Relaxed structures: BaAgAs

Films of BaAgAs with (11-20) faces were cut to different thicknesses. Each has the bulk's composition, and bare surfaces. The in-plane lattice was held at the bulk's, and all atoms relaxed.

The (11-20) surface of BaAgAs (P63/mmc), 4.6 Å film, relaxed in PBEsol (GPAW):
12
Lattice="8.9178 0 0 0 7.9186 0 0 0 15.283" pbc="T T F"
Ag 2.229 1.047 6.609
As 6.688 1.463 6.613
Ba 0 3.959 6.555
Ba 4.459 3.959 6.555
As 2.229 6.456 6.613
Ag 6.688 6.872 6.609
Ba 0 0 8.728
Ba 4.459 0 8.728
As 2.229 2.497 8.67
Ag 6.688 2.913 8.674
Ag 2.229 5.006 8.674
As 6.688 5.422 8.67

The (11-20) surface of BaAgAs (P63/mmc), 6.8 Å film, relaxed in PBEsol (GPAW):
18
Lattice="8.9178 0 0 0 7.9186 0 0 0 17.5661" pbc="T T F"
As 6.688 1.523 6.403
As 2.229 6.395 6.403
Ba 0 3.959 6.535
Ba 4.459 3.959 6.535
Ag 2.229 0.983 6.77
Ag 6.688 6.936 6.77
Ba 0 0 8.783
Ba 4.459 0 8.783
Ag 6.688 2.536 8.783
As 2.229 2.734 8.783
As 6.688 5.184 8.783
Ag 2.229 5.383 8.783
Ag 2.229 0.983 10.796
Ag 6.688 6.936 10.796
Ba 0 3.959 11.031
Ba 4.459 3.959 11.031
As 6.688 1.523 11.163
As 2.229 6.395 11.163

The (11-20) surface of BaAgAs (P63/mmc), 9.1 Å film, relaxed in PBEsol (GPAW):
24
Lattice="8.9178 0 0 0 7.9186 0 0 0 19.8491" pbc="T T F"
As 6.688 1.523 6.514
Ba 0 3.959 6.533
Ba 4.459 3.959 6.533
As 2.229 6.396 6.514
Ag 2.229 0.978 6.736
Ag 6.688 6.941 6.736
As 2.229 2.682 8.681
As 6.688 5.236 8.681
Ba 0 0 8.806
Ba 4.459 0 8.806
Ag 6.688 2.588 8.857
Ag 2.229 5.33 8.857
Ag 2.229 1.371 10.992
Ba 0 3.959 11.043
Ba 4.459 3.959 11.043
Ag 6.688 6.548 10.992
As 6.688 1.277 11.168
As 2.229 6.642 11.168
Ag 6.688 2.982 13.113
Ag 2.229 4.937 13.113
Ba 0 0 13.316
Ba 4.459 0 13.316
As 2.229 2.437 13.335
As 6.688 5.482 13.335
